Relaxed structures: In2GaAlSb3As

Biaxial strain was applied to In2GaAlSb3As in the (001) plane. Positive strain is tensile. Indices refer to the conventional cell of the ordered crystal (P1). On the tetragonal axes of the simpler crystal in which As and Sb aren't told apart, (001) is of the type {001}. The atoms and the rest of the lattice relaxed, so that the only stress is the imposed one.

In2GaAlSb3As (P1), relaxed in r2SCAN (our DFT code):
8
Lattice="-3.1223 3.0846 -6.2024 3.1256 -3.1591 -6.2039 -3.1233 -3.0841 6.2028" pbc="T T T"
Sb -1.556 -1.46 -7.756
In 3.044 -3.089 -6.164
Al 0.08 -0.126 -6.13
As 1.426 -1.595 -4.65
Ga 0.07 -3.061 -3.161
In -3.2 -0.084 -3.149
Sb -1.555 -1.717 -1.555
Sb -4.541 -1.542 1.547

In2GaAlSb3As (P1), relaxed in PBEsol0 (our DFT code):
8
Lattice="-3.0873 3.0501 -6.1379 3.0887 -3.1226 -6.1378 -3.0867 -3.0499 6.1373" pbc="T T T"
Sb -1.543 -1.451 -7.677
In 3.009 -3.054 -6.098
Al 0.076 -0.122 -6.068
As 1.418 -1.579 -4.598
Ga 0.068 -3.027 -3.127
In -3.163 -0.082 -3.116
Sb -1.535 -1.689 -1.54
Sb -4.496 -1.523 1.533

In2GaAlSb3As (P1), relaxed in LDA (CP2K):
8
Lattice="-3.0833 3.0487 -6.1302 3.087 -3.1177 -6.1295 -3.0833 -3.0467 6.1307" pbc="T T T"
Sb -1.536 -1.441 -7.664
In 3.009 -3.05 -6.092
Al 0.077 -0.118 -6.061
As 1.411 -1.575 -4.594
Ga 0.067 -3.025 -3.118
In -3.156 -0.079 -3.111
Sb -1.535 -1.691 -1.536
Sb -4.486 -1.521 1.529

In2GaAlSb3As (P1), -2% biaxial strain in the (001) plane, relaxed in r2SCAN (our DFT code):
8
Lattice="-3.0598 3.0221 -6.3229 3.0631 -3.0969 -6.3251 -3.0608 -3.0216 6.3233" pbc="T T T"
Sb -1.524 -1.43 -7.909
In 2.981 -3.028 -6.284
Al 0.079 -0.126 -6.251
As 1.396 -1.564 -4.739
Ga 0.069 -2.998 -3.221
In -3.138 -0.082 -3.212
Sb -1.525 -1.684 -1.586
Sb -4.447 -1.51 1.579

In2GaAlSb3As (P1), -2% biaxial strain in the (001) plane, relaxed in PBEsol (our DFT code):
8
Lattice="-3.0471 3.011 -6.306 3.0505 -3.0832 -6.3072 -3.0461 -3.0084 6.3064" pbc="T T T"
Sb -1.518 -1.423 -7.888
In 2.968 -3.014 -6.268
Al 0.079 -0.124 -6.232
As 1.396 -1.559 -4.723
Ga 0.069 -2.985 -3.212
In -3.123 -0.079 -3.202
Sb -1.518 -1.675 -1.584
Sb -4.431 -1.5 1.574

In2GaAlSb3As (P1), -2% biaxial strain in the (001) plane, relaxed in HSE06 (VASP):
8
Lattice="-3.0553 3.0183 -6.3281 3.0589 -3.0927 -6.3304 -3.0582 -3.0194 6.3287" pbc="T T T"
Sb -1.522 -1.435 -7.914
In 2.979 -3.025 -6.289
Al 0.078 -0.124 -6.259
As 1.4 -1.559 -4.745
Ga 0.068 -2.996 -3.224
In -3.133 -0.082 -3.214
Sb -1.525 -1.678 -1.586
Sb -4.448 -1.513 1.58

In2GaAlSb3As (P1), -2% biaxial strain in the (001) plane, relaxed in PBEsol0 (our DFT code):
8
Lattice="-3.0256 2.9879 -6.26 3.0266 -3.0614 -6.261 -3.0247 -2.9878 6.2593" pbc="T T T"
Sb -1.509 -1.42 -7.832
In 2.947 -2.992 -6.22
Al 0.076 -0.121 -6.19
As 1.386 -1.548 -4.688
Ga 0.067 -2.967 -3.189
In -3.101 -0.083 -3.179
Sb -1.504 -1.658 -1.572
Sb -4.405 -1.492 1.564

In2GaAlSb3As (P1), -2% biaxial strain in the (001) plane, relaxed in LDA (CP2K):
8
Lattice="-3.0215 2.9872 -6.2533 3.025 -3.0562 -6.2533 -3.0213 -2.9853 6.2537" pbc="T T T"
Sb -1.504 -1.411 -7.819
In 2.947 -2.99 -6.213
Al 0.076 -0.118 -6.185
As 1.38 -1.543 -4.685
Ga 0.066 -2.964 -3.179
In -3.094 -0.077 -3.175
Sb -1.506 -1.66 -1.568
Sb -4.392 -1.491 1.56

In2GaAlSb3As (P1), -1% biaxial strain in the (001) plane, relaxed in r2SCAN (our DFT code):
8
Lattice="-3.0911 3.0533 -6.2632 3.0944 -3.1281 -6.2651 -3.0921 -3.0529 6.2636" pbc="T T T"
Sb -1.54 -1.445 -7.833
In 3.013 -3.058 -6.225
Al 0.079 -0.126 -6.191
As 1.411 -1.58 -4.695
Ga 0.07 -3.03 -3.191
In -3.169 -0.083 -3.18
Sb -1.539 -1.701 -1.571
Sb -4.495 -1.526 1.563

In2GaAlSb3As (P1), -1% biaxial strain in the (001) plane, relaxed in PBEsol (our DFT code):
8
Lattice="-3.0781 3.0423 -6.2434 3.0817 -3.1141 -6.2441 -3.0773 -3.0397 6.2439" pbc="T T T"
Sb -1.534 -1.438 -7.808
In 2.999 -3.045 -6.206
Al 0.079 -0.124 -6.169
As 1.411 -1.575 -4.677
Ga 0.07 -3.016 -3.18
In -3.154 -0.079 -3.169
Sb -1.532 -1.691 -1.567
Sb -4.478 -1.516 1.558

In2GaAlSb3As (P1), -1% biaxial strain in the (001) plane, relaxed in HSE06 (VASP):
8
Lattice="-3.0865 3.0496 -6.266 3.0901 -3.1239 -6.2679 -3.0893 -3.0506 6.2666" pbc="T T T"
Sb -1.538 -1.449 -7.835
In 3.01 -3.056 -6.228
Al 0.078 -0.124 -6.196
As 1.415 -1.575 -4.698
Ga 0.068 -3.027 -3.193
In -3.164 -0.083 -3.181
Sb -1.54 -1.695 -1.57
Sb -4.494 -1.528 1.564

In2GaAlSb3As (P1), -1% biaxial strain in the (001) plane, relaxed in PBEsol0 (our DFT code):
8
Lattice="-3.0563 3.0191 -6.1993 3.0576 -3.0919 -6.1997 -3.0557 -3.0191 6.1987" pbc="T T T"
Sb -1.527 -1.436 -7.755
In 2.978 -3.025 -6.158
Al 0.076 -0.123 -6.13
As 1.403 -1.563 -4.643
Ga 0.068 -2.995 -3.158
In -3.131 -0.081 -3.148
Sb -1.521 -1.674 -1.557
Sb -4.449 -1.507 1.549

In2GaAlSb3As (P1), -1% biaxial strain in the (001) plane, relaxed in LDA (CP2K):
8
Lattice="-3.0523 3.018 -6.1922 3.0559 -3.0871 -6.1919 -3.0521 -3.016 6.1927" pbc="T T T"
Sb -1.519 -1.426 -7.742
In 2.978 -3.02 -6.153
Al 0.076 -0.118 -6.124
As 1.396 -1.559 -4.64
Ga 0.067 -2.994 -3.149
In -3.125 -0.078 -3.143
Sb -1.521 -1.676 -1.552
Sb -4.44 -1.506 1.545

In2GaAlSb3As (P1), +1% biaxial strain in the (001) plane, relaxed in r2SCAN (our DFT code):
8
Lattice="-3.1535 3.1161 -6.1407 3.1569 -3.1902 -6.1417 -3.1545 -3.1156 6.1411" pbc="T T T"
Sb -1.573 -1.475 -7.678
In 3.075 -3.12 -6.103
Al 0.08 -0.126 -6.068
As 1.441 -1.611 -4.604
Ga 0.071 -3.091 -3.13
In -3.232 -0.084 -3.117
Sb -1.57 -1.733 -1.539
Sb -4.587 -1.557 1.531

In2GaAlSb3As (P1), +1% biaxial strain in the (001) plane, relaxed in PBEsol (our DFT code):
8
Lattice="-3.1395 3.1077 -6.1195 3.1448 -3.1731 -6.1171 -3.1403 -3.105 6.1208" pbc="T T T"
Sb -1.567 -1.465 -7.649
In 3.063 -3.104 -6.08
Al 0.082 -0.122 -6.043
As 1.442 -1.604 -4.583
Ga 0.073 -3.075 -3.116
In -3.215 -0.078 -3.105
Sb -1.565 -1.722 -1.533
Sb -4.571 -1.547 1.527

In2GaAlSb3As (P1), +1% biaxial strain in the (001) plane, relaxed in HSE06 (VASP):
8
Lattice="-3.1488 3.1116 -6.1375 3.1526 -3.1865 -6.1391 -3.1518 -3.1127 6.1381" pbc="T T T"
Sb -1.569 -1.479 -7.674
In 3.072 -3.117 -6.101
Al 0.079 -0.125 -6.067
As 1.445 -1.607 -4.603
Ga 0.068 -3.089 -3.129
In -3.228 -0.084 -3.114
Sb -1.57 -1.726 -1.536
Sb -4.588 -1.56 1.531

In2GaAlSb3As (P1), +1% biaxial strain in the (001) plane, relaxed in PBEsol0 (our DFT code):
8
Lattice="-3.1179 3.0812 -6.0756 3.1195 -3.1532 -6.0751 -3.1176 -3.0811 6.0751" pbc="T T T"
Sb -1.559 -1.465 -7.598
In 3.04 -3.085 -6.036
Al 0.077 -0.122 -6.006
As 1.433 -1.594 -4.551
Ga 0.068 -3.057 -3.095
In -3.194 -0.082 -3.084
Sb -1.55 -1.705 -1.524
Sb -4.542 -1.538 1.517

In2GaAlSb3As (P1), +1% biaxial strain in the (001) plane, relaxed in LDA (CP2K):
8
Lattice="-3.1136 3.0802 -6.0678 3.118 -3.1482 -6.0667 -3.1142 -3.0782 6.0687" pbc="T T T"
Sb -1.551 -1.456 -7.585
In 3.04 -3.081 -6.03
Al 0.077 -0.118 -5.998
As 1.427 -1.59 -4.547
Ga 0.068 -3.055 -3.086
In -3.187 -0.078 -3.079
Sb -1.551 -1.707 -1.519
Sb -4.532 -1.536 1.513

In2GaAlSb3As (P1), +2% biaxial strain in the (001) plane, relaxed in r2SCAN (our DFT code):
8
Lattice="-3.1847 3.1474 -6.0779 3.1882 -3.2213 -6.0785 -3.1858 -3.1469 6.0783" pbc="T T T"
Sb -1.589 -1.489 -7.599
In 3.106 -3.151 -6.04
Al 0.081 -0.126 -6.005
As 1.456 -1.626 -4.557
Ga 0.071 -3.122 -3.098
In -3.263 -0.084 -3.084
Sb -1.586 -1.749 -1.522
Sb -4.633 -1.573 1.515

In2GaAlSb3As (P1), +2% biaxial strain in the (001) plane, relaxed in PBEsol (our DFT code):
8
Lattice="-3.1715 3.1387 -6.0548 3.1749 -3.2043 -6.0512 -3.1704 -3.136 6.0552" pbc="T T T"
Sb -1.585 -1.48 -7.568
In 3.094 -3.136 -6.014
Al 0.081 -0.123 -5.978
As 1.456 -1.619 -4.535
Ga 0.072 -3.105 -3.083
In -3.247 -0.078 -3.072
Sb -1.58 -1.737 -1.516
Sb -4.616 -1.563 1.51

In2GaAlSb3As (P1), +2% biaxial strain in the (001) plane, relaxed in HSE06 (VASP):
8
Lattice="-3.1801 3.1435 -6.0806 3.1837 -3.217 -6.0811 -3.1829 -3.1445 6.0811" pbc="T T T"
Sb -1.586 -1.493 -7.601
In 3.103 -3.148 -6.044
Al 0.08 -0.125 -6.01
As 1.459 -1.622 -4.56
Ga 0.069 -3.119 -3.099
In -3.259 -0.084 -3.085
Sb -1.586 -1.743 -1.521
Sb -4.633 -1.576 1.516

In2GaAlSb3As (P1), +2% biaxial strain in the (001) plane, relaxed in PBEsol0 (our DFT code):
8
Lattice="-3.1487 3.1123 -6.0122 3.1504 -3.1839 -6.0111 -3.1485 -3.1122 6.0117" pbc="T T T"
Sb -1.575 -1.48 -7.518
In 3.071 -3.115 -5.972
Al 0.077 -0.122 -5.942
As 1.448 -1.61 -4.504
Ga 0.069 -3.087 -3.063
In -3.225 -0.082 -3.051
Sb -1.565 -1.721 -1.507
Sb -4.588 -1.554 1.501

In2GaAlSb3As (P1), +2% biaxial strain in the (001) plane, relaxed in LDA (CP2K):
8
Lattice="-3.1446 3.113 -6.0077 3.1486 -3.1772 -6.0039 -3.1448 -3.1109 6.0084" pbc="T T T"
Sb -1.569 -1.468 -7.507
In 3.071 -3.11 -5.967
Al 0.078 -0.117 -5.936
As 1.441 -1.604 -4.501
Ga 0.069 -3.083 -3.055
In -3.218 -0.078 -3.048
Sb -1.567 -1.722 -1.503
Sb -4.578 -1.552 1.498

In2GaAlSb3As (P1), +2% biaxial strain in the (001) plane, other dimensions held, relaxed in r2SCAN (our DFT code):
8
Lattice="-3.1847 3.1463 -6.2026 3.1881 -3.2224 -6.2042 -3.1857 -3.1458 6.203" pbc="T T T"
Sb -1.588 -1.492 -7.756
In 3.107 -3.152 -6.166
Al 0.081 -0.127 -6.131
As 1.456 -1.626 -4.652
Ga 0.071 -3.123 -3.161
In -3.263 -0.085 -3.147
Sb -1.586 -1.748 -1.554
Sb -4.634 -1.574 1.547

In2GaAlSb3As (P1), +2% biaxial strain in the (001) plane, other dimensions held, relaxed in PBEsol (our DFT code):
8
Lattice="-3.1711 3.1352 -6.1799 3.1754 -3.2078 -6.1803 -3.1709 -3.1325 6.1808" pbc="T T T"
Sb -1.583 -1.485 -7.728
In 3.094 -3.138 -6.142
Al 0.082 -0.125 -6.106
As 1.456 -1.621 -4.631
Ga 0.072 -3.108 -3.149
In -3.248 -0.081 -3.135
Sb -1.579 -1.737 -1.549
Sb -4.618 -1.563 1.542

In2GaAlSb3As (P1), +2% biaxial strain in the (001) plane, other dimensions held, relaxed in HSE06 (VASP):
8
Lattice="-3.1801 3.1425 -6.2017 3.1837 -3.2181 -6.2031 -3.1829 -3.1435 6.2022" pbc="T T T"
Sb -1.585 -1.495 -7.754
In 3.104 -3.148 -6.165
Al 0.08 -0.125 -6.132
As 1.46 -1.622 -4.652
Ga 0.069 -3.12 -3.161
In -3.259 -0.085 -3.145
Sb -1.586 -1.742 -1.552
Sb -4.634 -1.576 1.547

In2GaAlSb3As (P1), +2% biaxial strain in the (001) plane, other dimensions held, relaxed in PBEsol0 (our DFT code):
8
Lattice="-3.1488 3.111 -6.138 3.1503 -3.1852 -6.138 -3.1484 -3.111 6.1374" pbc="T T T"
Sb -1.574 -1.483 -7.677
In 3.071 -3.117 -6.099
Al 0.077 -0.123 -6.069
As 1.448 -1.61 -4.599
Ga 0.068 -3.088 -3.127
In -3.225 -0.083 -3.114
Sb -1.565 -1.72 -1.54
Sb -4.589 -1.554 1.533

In2GaAlSb3As (P1), +2% biaxial strain in the (001) plane, other dimensions held, relaxed in LDA (CP2K):
8
Lattice="-3.1448 3.1094 -6.1303 3.1484 -3.1807 -6.13 -3.1446 -3.1074 6.1308" pbc="T T T"
Sb -1.568 -1.474 -7.665
In 3.071 -3.113 -6.092
Al 0.078 -0.12 -6.062
As 1.441 -1.606 -4.595
Ga 0.069 -3.086 -3.119
In -3.218 -0.08 -3.11
Sb -1.566 -1.721 -1.535
Sb -4.579 -1.552 1.53
